Relaxed structures: TiAl3

Films of TiAl3 with (100) faces were cut to different thicknesses. Each has the bulk's composition, and bare surfaces. The in-plane lattice was held at the bulk's, and all atoms relaxed.

The (100) surface of TiAl3 (I4/mmm), 9.5 Å film, relaxed in PBEsol (VASP):
20
Lattice="8.5469 0 0 0 3.8177 0 0 0 20.6356" pbc="T T F"
Al 2.172 0 6.446
Al 6.375 0 6.446
Al 0 1.909 6.537
Ti 4.273 1.909 6.495
Ti 0 0 8.434
Al 4.273 0 8.384
Al 2.134 1.909 8.373
Al 6.412 1.909 8.373
Al 2.143 0 10.318
Al 6.404 0 10.318
Al 0 1.909 10.318
Ti 4.273 1.909 10.318
Ti 0 0 12.202
Al 4.273 0 12.252
Al 2.134 1.909 12.262
Al 6.412 1.909 12.262
Al 0 1.909 14.098
Ti 4.273 1.909 14.14
Al 2.172 0 14.19
Al 6.375 0 14.19
